Relaxed structures: Ni3Sn4

Films of Ni3Sn4 with (001) faces were cut to different thicknesses. Each has the bulk's composition, and bare surfaces. The in-plane lattice was held at the bulk's, and all atoms relaxed.

Ni3Sn4 (C2/m), relaxed in PBEsol (VASP):
{"group": "C2/m", "cell": {"a": 12.118, "b": 4.034, "c": 5.188, "beta": 105.35}, "sites": [["Ni", "2a", 0, 0, 0], ["Ni", "4i", 0.2159, 0, 0.3357], ["Sn", "4i", 0.0725, 0.5, 0.313], ["Sn", "4i", 0.1712, 0, 0.8109]]}

The (001) surface of Ni3Sn4 (C2/m), 5.0 Å film, relaxed in PBEsol (VASP):
7
Lattice="4.0338 0 0 -2.0169 6.0588 0 0 0 16.3597" pbc="T T F"
Sn 0 4.16 6.692
Ni 2.017 2.576 6.829
Sn 0 0.957 7.018
Ni 2.017 4.685 8.18
Sn 2.017 2.354 9.342
Ni 0 0.735 9.531
Sn 0 5.21 9.667

The (001) surface of Ni3Sn4 (C2/m), 10.0 Å film, relaxed in PBEsol (VASP):
14
Lattice="4.0338 0 0 -2.0169 6.0588 0 0 0 21.3637" pbc="T T F"
Sn 0 4.162 6.62
Ni 2.017 2.562 6.751
Sn 0 0.959 7.14
Ni 2.017 4.693 8.152
Sn 2.017 2.354 9.207
Sn 0 5.143 9.691
Ni 0 0.762 9.835
Ni 2.017 1.176 11.528
Sn 0 2.853 11.673
Sn 2.017 5.642 12.156
Ni 2.017 3.304 13.212
Sn 2.017 0.979 14.223
Ni 2.017 5.435 14.612
Sn 0 3.835 14.744

The (001) surface of Ni3Sn4 (C2/m), 15.0 Å film, relaxed in PBEsol (VASP):
21
Lattice="4.0338 0 0 -2.0169 6.0588 0 0 0 26.3677" pbc="T T F"
Sn 0 4.166 6.621
Ni 2.017 2.566 6.739
Sn 0 0.959 7.125
Ni 2.017 4.702 8.157
Sn 2.017 2.348 9.19
Sn 0 5.151 9.687
Ni 0 0.765 9.844
Ni 2.017 1.148 11.513
Sn 0 2.871 11.624
Sn 2.017 5.642 12.225
Ni 2.017 3.311 13.184
Sn 2.017 0.981 14.143
Sn 0 3.752 14.743
Ni 2.017 5.475 14.854
Ni 0 5.858 16.524
Sn 0 1.472 16.681
Sn 2.017 4.275 17.177
Ni 2.017 1.921 18.21
Sn 0 5.663 19.243
Ni 2.017 4.056 19.629
Sn 0 2.456 19.747
